Relaxed structures: MnGaSn

Films of MnGaSn with (001) faces were cut to different thicknesses. Each has the bulk's composition, and bare surfaces. The in-plane lattice was held at the bulk's, and all atoms relaxed.

MnGaSn (I4/mmm), spin-polarized, relaxed in r2SCAN (our DFT code) (doubtful):
{"group": "I4/mmm", "cell": {"a": 4.289, "c": 12.367}, "sites": [["Ga", "4e", 0, 0, 0.1308], ["Mn", "4c", 0, 0.5, 0], ["Sn", "4e", 0, 0, 0.3498]]}

The (001) surface of MnGaSn (I4/mmm), 6.1 Å film, spin-polarized, relaxed in PBEsol (GPAW):
6
Lattice="4.0753 0 0 0 4.0753 0 0 0 16.6832" pbc="T T F"
Sn 0 0 6.238
Ga 2.038 2.038 6.774
Mn 2.038 0 8.342
Mn 0 2.038 8.342
Ga 2.038 2.038 9.909
Sn 0 0 10.445

The (001) surface of MnGaSn (I4/mmm), 6.1 Å film, spin-polarized, relaxed in r2SCAN (our DFT code):
6
Lattice="4.2885 0 0 0 4.2885 0 0 0 16.6832" pbc="T T F"
Sn 0 0 6.265
Ga 2.144 2.144 6.774
Mn 2.144 0 8.342
Mn 0 2.144 8.342
Ga 2.144 2.144 9.909
Sn 0 0 10.418

The (001) surface of MnGaSn (I4/mmm), 12.2 Å film, spin-polarized, relaxed in PBEsol (GPAW):
12
Lattice="4.0753 0 0 0 4.0753 0 0 0 22.7938" pbc="T T F"
Sn 0 0 6.153
Ga 2.038 2.038 6.837
Mn 2.038 0 8.325
Mn 0 2.038 8.325
Ga 2.038 2.038 9.945
Sn 0 0 10.15
Sn 2.038 2.038 12.644
Ga 0 0 12.848
Mn 2.038 0 14.469
Mn 0 2.038 14.469
Ga 0 0 15.957
Sn 2.038 2.038 16.641

The (001) surface of MnGaSn (I4/mmm), 12.2 Å film, spin-polarized, relaxed in r2SCAN (our DFT code) (doubtful):
12
Lattice="4.2885 0 0 0 4.2885 0 0 0 22.7938" pbc="T T F"
Sn 0 0 6.209
Ga 2.144 2.144 6.708
Mn 2.144 0 8.298
Mn 0 2.144 8.298
Ga 2.144 2.144 9.914
Sn 0 0 10.171
Sn 2.144 2.144 12.623
Ga 0 0 12.88
Mn 2.144 0 14.496
Mn 0 2.144 14.496
Ga 0 0 16.086
Sn 2.144 2.144 16.585

The (001) surface of MnGaSn (I4/mmm), 18.3 Å film, spin-polarized, relaxed in PBEsol (GPAW):
18
Lattice="4.0753 0 0 0 4.0753 0 0 0 28.9044" pbc="T T F"
Sn 0 0 6.142
Ga 2.038 2.038 6.833
Mn 2.038 0 8.319
Mn 0 2.038 8.319
Ga 2.038 2.038 9.93
Sn 0 0 10.146
Sn 2.038 2.038 12.617
Ga 0 0 12.852
Mn 2.038 0 14.452
Mn 0 2.038 14.452
Ga 0 0 16.052
Sn 2.038 2.038 16.288
Sn 0 0 18.759
Ga 2.038 2.038 18.974
Mn 2.038 0 20.585
Mn 0 2.038 20.585
Ga 2.038 2.038 22.072
Sn 0 0 22.763

The (001) surface of MnGaSn (I4/mmm), 18.3 Å film, spin-polarized, relaxed in r2SCAN (our DFT code) (doubtful):
18
Lattice="4.2885 0 0 0 4.2885 0 0 0 28.9044" pbc="T T F"
Sn 0 0 6.164
Ga 2.144 2.144 6.665
Mn 2.144 0 8.264
Mn 0 2.144 8.264
Ga 2.144 2.144 9.871
Sn 0 0 10.13
Sn 2.144 2.144 12.586
Ga 0 0 12.829
Mn 2.144 0 14.452
Mn 0 2.144 14.452
Ga 0 0 16.075
Sn 2.144 2.144 16.318
Sn 0 0 18.774
Ga 2.144 2.144 19.034
Mn 2.144 0 20.64
Mn 0 2.144 20.64
Ga 2.144 2.144 22.24
Sn 0 0 22.74
